Tetragonal YRh2Sn from first principles

The starting structure is a calculated one from the Open Quantum Materials Database.

How was it computed?
Structure relaxed by r2SCAN in our DFT code. Also run on that structure: the hybrid HSE06 (our DFT code) and LDA (VASP). Relaxed separately: PBEsol (our DFT code).

Computing times, on virtual CPUs of a shared AMD EPYC server
Method | k-points | One run
r2SCAN (our DFT code) | 11×11×11 | 50 s on 1 CPU
r2SCAN (VASP) | 11×11×11 | not given
PBEsol (our DFT code) | 11×11×11 | 24 s on 1 CPU
LDA (VASP) | 11×11×11 | not given
r2SCAN+SOC (our DFT code) | 11×11×11 | 81 s on 2 CPUs
TM (VASP) | 11×11×11 | not given
HSE06 (our DFT code) | 10×10×10 | 41 s on 8 CPUs
PBEsol+DMFT (w2dynamics) | 10×10×10 | not given
One run is the wall time to compute the 4-atom cell from scratch, at fixed geometry with those k-points, plus any analysis of its bands, orbitals and charges, which differs between methods. DMFT's k-points and times are for primitive cells, which can have fewer atoms, and one run covers its bands and all the iterations of its loop.

The Fermi velocity is from interpolated bands, which at times puts it 10 to 20% too low. HSE06 tends to make a metal's bands too wide and its moments too large, so a GGA is often nearer to measurement. The density of states is a broadened average over interpolated bands, and can be 20% or more from the value at the Fermi level itself.

Where are the atoms?
Tetragonal, I4/mmm (No. 139), with a = 4.497 Å, c = 7.120 Å
Y 2a (0, 0, 0)
Rh 4d (0, 1/2, 1/4)
Sn 2b (0, 0, 1/2)

What is known of its stability?
At 0 K, PBEsol finds no imaginary vibration at the zone centre. The machine-learned potential MACE-MPA-0 relaxes the crystal into a higher symmetry, or very nearly so.

What does the calculation predict?
Property | Method and value
Formation energy (eV/atom) | r2SCAN gives −0.831, PBEsol gives −0.799
Volume per atom (Å³) | r2SCAN gives 18.00, PBEsol gives 17.60
Bulk modulus (GPa) | PBEsol gives 154
Density of states at E_F (states/eV per atom) | r2SCAN gives 0.38, HSE06 gives 0.26, PBEsol gives 0.38, LDA gives 0.44
Shear modulus (GPa) | PBEsol gives 56
Debye temperature from elasticity (K) | PBEsol gives 307
Highest phonon at Γ (cm⁻¹) | PBEsol gives 213
Mean Fermi velocity (10⁵ m/s) | r2SCAN gives 5.7, HSE06 gives 7.8, PBEsol gives 5.6, LDA gives 5.0

It has no band gap in r2SCAN. It has none in HSE06 either. Dynamical mean-field theory (PBEsol+DMFT in w2dynamics; U = 4.5 eV and J = 0.67 eV on Rh d) describes the paramagnet at 600 K. Such results depend on U and J. The paramagnet is a Fermi liquid. It has a mass enhancement of 1.1 and no large unscreened d moment.